Relaxed structures: RbCN5O2

In RbCN5O2, one N atom in 20 (site 4 of 5) was replaced by Si or P. All runs used one cell of 36 atoms, in which the atoms and the lattice relaxed.

RbCN5O2 (P1), relaxed in HSE06:
36
Lattice="-6.0177 2.6858 0.0656 6.0178 8.0576 -0.0662 0.679 5.3722 -8.9924" pbc="T T T"
Rb 0.683 5.81 -8.99
Rb 0.683 11.182 -8.99
O 3.928 13.037 -8.307
O 1.922 8.423 -8.177
O -2.09 10.352 -8.241
O 1.922 13.795 -8.177
N 3.108 8.46 -7.899
N 3.108 13.831 -7.899
C -2.468 6.818 -6.968
C 3.55 9.504 -7.034
N -1.207 6.973 -6.599
N -1.207 12.345 -6.599
N -3.284 7.729 -6.462
N 2.734 10.414 -6.528
N 4.769 10.722 -5.887
N -1.249 8.036 -5.822
N 3.533 11.17 -5.804
N -2.485 8.484 -5.738
Rb 0.344 4.933 -4.493
Rb 0.344 10.305 -4.494
O 3.588 8.45 -3.81
O -2.43 5.764 -3.744
O 1.582 7.693 -3.68
O -4.435 5.007 -3.614
N 2.769 7.656 -3.403
N -3.249 4.97 -3.337
C -2.807 3.925 -2.473
C 3.211 6.611 -2.539
N -1.546 3.769 -2.104
N -1.546 9.141 -2.105
N -3.624 3.016 -1.964
N 2.394 5.702 -2.03
N -1.588 2.708 -1.324
N 3.193 4.948 -1.305
N -1.588 8.08 -1.325
N -2.825 2.262 -1.239

RbCN5O2 (P1), relaxed in r2SCAN+rVV10:
36
Lattice="-5.977 2.5236 -0.0241 5.976 7.5684 0.0232 0.5444 5.0466 -8.5837" pbc="T T T"
Rb 0.543 5.259 -8.563
Rb 0.542 10.305 -8.563
O -2.19 9.547 -7.961
O 3.786 12.07 -7.937
O 1.759 7.756 -7.725
O 1.758 12.802 -7.726
N 2.968 7.82 -7.501
N 2.968 12.866 -7.502
C -2.549 6.367 -6.704
C 3.427 8.889 -6.68
N -1.274 6.537 -6.367
N -1.274 11.583 -6.367
N -3.364 7.288 -6.197
N 2.612 9.81 -6.174
N -1.301 7.619 -5.6
N 4.675 10.141 -5.577
N -2.553 8.067 -5.498
N 3.423 10.589 -5.475
Rb 0.27 4.833 -4.272
Rb 0.27 9.879 -4.272
O -2.461 5.588 -3.674
O 3.516 8.111 -3.65
O -4.491 4.862 -3.454
O 1.486 7.384 -3.431
N -3.28 4.795 -3.234
N 2.696 7.318 -3.21
C -2.822 3.727 -2.411
C 3.155 6.25 -2.388
N -1.546 3.556 -2.075
N -1.547 8.602 -2.075
N -3.637 2.806 -1.905
N 2.34 5.329 -1.881
N -1.574 2.474 -1.309
N -1.574 7.52 -1.309
N -2.826 2.026 -1.207
N -2.826 7.072 -1.207

Si substituting for N (site 4 of 5) in RbCN5O2 (P1), 1 in 20, spin-polarized, relaxed in HSE06:
36
Lattice="-6.3565 2.5991 -0.2429 6.3922 7.8897 0.4354 0.2273 5.1075 -9.3077" pbc="T T T"
O 1.573 8.363 -9.184
O -2.137 10.065 -8.992
Si 3.05 8.614 -8.834
Rb 0.54 11.055 -8.77
O 3.633 12.854 -8.135
O 1.682 13.663 -7.73
N 2.89 13.631 -7.572
C 3.491 9.507 -7.267
C -2.932 6.674 -7.087
N -1.636 6.734 -6.822
N 4.733 9.78 -6.837
N 2.58 10.059 -6.451
N -3.653 7.545 -6.399
N -1.555 7.696 -5.924
N 4.568 10.515 -5.755
N -2.758 8.174 -5.671
N 3.287 10.691 -5.532
Rb -0.106 4.59 -4.73
Rb 0.352 9.746 -4.428
O -5.01 4.72 -3.998
O -3.016 5.521 -4.003
N -3.836 4.69 -3.672
O 3.833 7.988 -3.547
O 1.806 7.304 -3.315
N 2.999 7.243 -3.102
C -3.404 3.62 -2.838
N -2.138 3.426 -2.507
N -1.621 8.507 -2.259
C 3.451 6.197 -2.221
N 2.158 10.621 -1.878
N -2.19 2.361 -1.736
N 2.625 5.456 -1.523
N -1.64 7.539 -1.392
N 2.955 9.838 -1.181
N -2.903 7.277 -1.106
Rb -0.127 0.988 -0.011

Si substituting for N (site 4 of 5) in RbCN5O2 (P1), 1 in 20, spin-polarized, relaxed in PBEsol (doubtful: it relaxed to a cell whose proportions differ from the given one's by over 8%):
36
Lattice="-6.2791 2.582 -0.0306 6.3081 7.845 0.2756 0.4843 5.0155 -8.6886" pbc="T T T"
Rb 0.56 5.799 -8.46
O 1.734 8.249 -8.54
Si 3.271 8.402 -8.299
O -1.859 9.88 -8.313
Rb 0.682 10.783 -8.208
O 4.021 12.536 -7.635
O 1.982 13.294 -7.529
N 3.176 13.33 -7.228
C 3.676 9.305 -6.693
C -2.714 6.522 -6.616
N -1.45 6.688 -6.22
N 4.93 9.48 -6.2
N -3.559 7.409 -6.084
N 2.774 10.044 -5.992
N -1.518 7.731 -5.404
N -2.78 8.158 -5.32
N 4.8 10.345 -5.218
N 3.502 10.693 -5.111
Rb 0.106 4.688 -4.174
Rb 0.255 9.935 -4.114
O -4.768 4.766 -3.558
O 3.665 8.051 -3.552
O -2.744 5.568 -3.544
O 1.621 7.35 -3.289
N -3.574 4.71 -3.248
N 2.833 7.29 -3.092
C -3.137 3.585 -2.496
N -1.849 3.326 -2.245
C 3.302 6.242 -2.224
N -1.68 8.599 -2.001
N 2.334 10.523 -1.71
N -1.892 2.206 -1.551
N 2.481 5.428 -1.58
N -1.678 7.595 -1.16
N 3.144 9.663 -1.112
N 3.328 4.671 -0.903

Si substituting for N (site 4 of 5) in RbCN5O2 (P1), 1 in 20, spin-polarized, relaxed in r2SCAN:
36
Lattice="-6.3416 2.5035 -0.0517 6.3696 7.6019 0.3152 0.4527 4.8454 -8.6861" pbc="T T T"
O 1.762 7.824 -8.579
Rb 0.493 5.416 -8.504
Si 3.244 8.066 -8.227
O -1.949 9.436 -8.207
Rb 0.647 10.335 -8.212
O 4.016 12.067 -7.649
O 1.977 12.794 -7.496
N 3.175 12.85 -7.222
C -2.773 6.295 -6.667
C 3.684 8.992 -6.667
N -1.512 6.464 -6.278
N -3.616 7.191 -6.155
N 4.941 9.197 -6.207
N 2.79 9.716 -5.957
N -1.576 7.522 -5.481
N -2.837 7.954 -5.407
N 4.811 10.067 -5.216
N 3.527 10.392 -5.088
Rb 0.073 4.664 -4.173
Rb 0.257 9.729 -4.135
O -4.809 4.71 -3.571
O -2.79 5.502 -3.535
O 3.719 7.82 -3.522
N -3.624 4.651 -3.242
O 1.677 7.147 -3.227
N 2.889 7.078 -3.04
C -3.202 3.532 -2.475
N -1.927 3.31 -2.152
C 3.358 6.037 -2.164
N -1.689 8.326 -1.956
N 2.331 10.195 -1.725
N -1.978 2.173 -1.481
N 2.539 5.221 -1.53
N -1.688 7.325 -1.113
N 3.127 9.347 -1.094
N -2.957 6.972 -0.897

P substituting for N (site 4 of 5) in RbCN5O2 (P1), 1 in 20, relaxed in HSE06:
36
Lattice="-6.2893 2.7591 -0.0482 6.1473 7.9545 0.3651 0.3507 5.0909 -8.9484" pbc="T T T"
Rb 0.462 5.936 -8.794
O 1.572 8.528 -8.669
O -2.295 10.328 -8.721
P 3.024 8.646 -8.444
Rb 0.337 11.077 -8.356
O 3.783 12.886 -7.768
O 1.755 13.581 -7.607
N 2.939 13.644 -7.338
C 3.379 9.578 -6.967
C -2.791 6.727 -6.813
N -1.531 6.917 -6.454
N 4.602 9.73 -6.456
N -3.636 7.579 -6.252
N 2.474 10.27 -6.269
N -1.604 7.942 -5.627
N -2.857 8.332 -5.505
N 4.434 10.534 -5.421
N 3.17 10.853 -5.307
Rb 0.039 4.607 -4.42
Rb 0.174 10.076 -4.163
O -2.746 5.615 -3.641
O 3.517 8.044 -3.56
O -4.765 4.886 -3.541
N -3.572 4.792 -3.304
O 1.49 7.381 -3.272
N 2.687 7.327 -3.069
C -3.131 3.654 -2.574
N -1.858 3.379 -2.353
C 3.146 6.321 -2.146
N -1.855 8.833 -1.962
N 2.181 10.732 -1.671
N -1.906 2.276 -1.643
N 2.328 5.568 -1.447
N -1.861 7.879 -1.081
N 2.986 9.871 -1.084
N 3.17 4.832 -0.765

P substituting for N (site 4 of 5) in RbCN5O2 (P1), 1 in 20, relaxed in PBEsol (doubtful: it relaxed to a cell whose proportions differ from the given one's by over 8%):
36
Lattice="-6.2214 2.6598 -0.019 6.1223 7.7727 0.3552 0.3973 4.9359 -8.7047" pbc="T T T"
Rb 0.541 5.618 -8.519
O 1.585 8.204 -8.386
O -2.192 9.896 -8.43
P 3.05 8.32 -8.169
Rb 0.398 10.715 -8.122
O 3.871 12.437 -7.57
O 1.818 13.157 -7.475
N 3.01 13.217 -7.169
C 3.426 9.271 -6.706
C -2.717 6.496 -6.643
N -1.457 6.697 -6.251
N 4.66 9.401 -6.189
N -3.583 7.37 -6.123
N 2.536 10.035 -6.047
N -1.549 7.75 -5.447
N -2.822 8.147 -5.367
N 4.515 10.265 -5.186
N 3.249 10.641 -5.1
Rb 0.077 4.593 -4.254
Rb 0.159 9.952 -4.043
O -2.667 5.571 -3.49
O 3.474 7.933 -3.535
O -4.704 4.807 -3.435
N -3.498 4.716 -3.184
O 1.428 7.247 -3.238
N 2.641 7.199 -3.038
C -3.053 3.562 -2.488
N -1.768 3.288 -2.264
C 3.109 6.191 -2.12
N -1.814 8.63 -1.887
N -1.809 2.155 -1.586
N 2.231 10.427 -1.625
N 2.289 5.407 -1.436
N 3.041 9.548 -1.054
N -1.809 7.662 -1.006
N 3.141 4.679 -0.742

P substituting for N (site 4 of 5) in RbCN5O2 (P1), 1 in 20, relaxed in r2SCAN:
36
Lattice="-6.2978 2.6291 0.0004 6.1264 7.5191 0.351 0.3887 4.7843 -8.6543" pbc="T T T"
Rb 0.5 5.25 -8.537
O 1.567 7.828 -8.292
O -2.304 9.505 -8.31
P 3.021 7.953 -8.073
Rb 0.299 10.267 -8.081
O 3.824 11.99 -7.566
O 1.772 12.686 -7.482
N 2.96 12.764 -7.173
C -2.786 6.31 -6.656
C 3.401 8.923 -6.627
N -1.532 6.535 -6.27
N -3.665 7.175 -6.151
N 4.637 9.066 -6.124
N 2.518 9.706 -5.988
N -1.641 7.598 -5.483
N -2.919 7.976 -5.41
N 4.499 9.96 -5.146
N 3.237 10.34 -5.063
Rb 0.077 4.602 -4.259
Rb 0.09 9.794 -4.025
O 3.476 7.704 -3.505
O -4.71 4.826 -3.369
O -2.675 5.577 -3.431
O 1.424 7.09 -3.155
N -3.505 4.723 -3.129
N 2.637 7.006 -2.978
C -3.06 3.559 -2.453
N -1.778 3.293 -2.221
C 3.095 5.997 -2.058
N -1.909 8.423 -1.782
N -1.818 2.146 -1.569
N 2.23 10.156 -1.63
N 2.273 5.195 -1.405
N 3.039 9.273 -1.068
N -1.908 7.447 -0.913
N 3.12 4.469 -0.701

P substituting for N (site 4 of 5) in RbCN5O2 (P1), 1 in 20, relaxed in r2SCAN+rVV10:
36
Lattice="-6.2564 2.6019 -0.0114 6.0283 7.3081 0.3653 0.3357 4.6604 -8.4496" pbc="T T T"
Rb 0.407 4.967 -8.35
O 1.438 7.522 -8.062
O -2.397 9.169 -8.091
Rb 0.176 9.918 -7.898
P 2.892 7.649 -7.847
O 3.666 11.609 -7.409
O 1.617 12.3 -7.271
N 2.814 12.386 -6.998
C -2.814 6.155 -6.524
C 3.283 8.645 -6.424
N -1.552 6.396 -6.179
N -3.684 7.024 -6.01
N 4.528 8.824 -5.958
N 2.406 9.444 -5.801
N -1.645 7.473 -5.409
N -2.924 7.844 -5.305
N 4.401 9.755 -5.014
N 3.136 10.124 -4.919
Rb 0.079 4.573 -4.171
Rb 0.018 9.644 -3.909
O -2.623 5.541 -3.366
O 3.403 7.571 -3.427
O -4.668 4.818 -3.286
N -3.461 4.696 -3.059
O 1.347 6.989 -3.051
N 2.562 6.879 -2.897
C -3.025 3.525 -2.394
N -1.746 3.253 -2.151
C 3.019 5.848 -2.003
N -1.944 8.252 -1.732
N 2.159 9.914 -1.57
N -1.797 2.102 -1.506
N 2.198 5.024 -1.377
N 2.958 9.024 -1.005
N -1.944 7.256 -0.884
N 3.045 4.288 -0.682
